Relaxed structures: WMoSe3Te

One point defect at a time was put into WMoSe3Te: W-on-Te antisite; W vacancy. The perfect cell has 24 atoms. Its lattice was held, and the atoms relaxed.

A neutral W-on-Te antisite in WMoSe3Te (P3m1), 24-atom cell, relaxed in rev-vdW-DF2 (VASP):
{"group": "P3m1", "cell": {"a": 6.721, "c": 13.294}, "sites": [["Mo", "1a", 0, 0, 0.2532], ["Mo", "3d", 0.5004, 0.0008, 0.2505], ["Se", "1a", 0, 0, 0.6057], ["Se", "1c", "2/3", "1/3", 0.1261], ["Se", "1c", "2/3", "1/3", 0.3761], ["Se", "3d", 0.0032, 0.5016, 0.6204], ["Se", "3d", 0.1645, 0.329, 0.1265], ["Se", "3d", 0.1678, 0.3355, 0.3764], ["Te", "3d", 0.5014, 0.0028, 0.8863], ["W", "1a", 0, 0, 0.8826], ["W", "1c", "2/3", "1/3", 0.7409], ["W", "3d", 0.1501, 0.3002, 0.745]]}

A neutral W vacancy in WMoSe3Te (P3m1), 24-atom cell, relaxed in rev-vdW-DF2 (VASP):
{"group": "P3m1", "cell": {"a": 6.721, "c": 13.294}, "sites": [["Mo", "1b", "1/3", "2/3", 0.2592], ["Mo", "3d", 0.3342, 0.1671, 0.2577], ["Se", "1a", 0, 0, 0.1335], ["Se", "1a", 0, 0, 0.3813], ["Se", "1b", "1/3", "2/3", 0.6199], ["Se", "3d", 0.0018, 0.5009, 0.1333], ["Se", "3d", 0.3103, 0.1552, 0.6122], ["Se", "3d", 0.5006, 0.0013, 0.3831], ["Te", "1b", "1/3", "2/3", 0.8558], ["Te", "3d", 0.3361, 0.168, 0.8895], ["W", "3d", 0.5233, 0.0466, 0.7277]]}
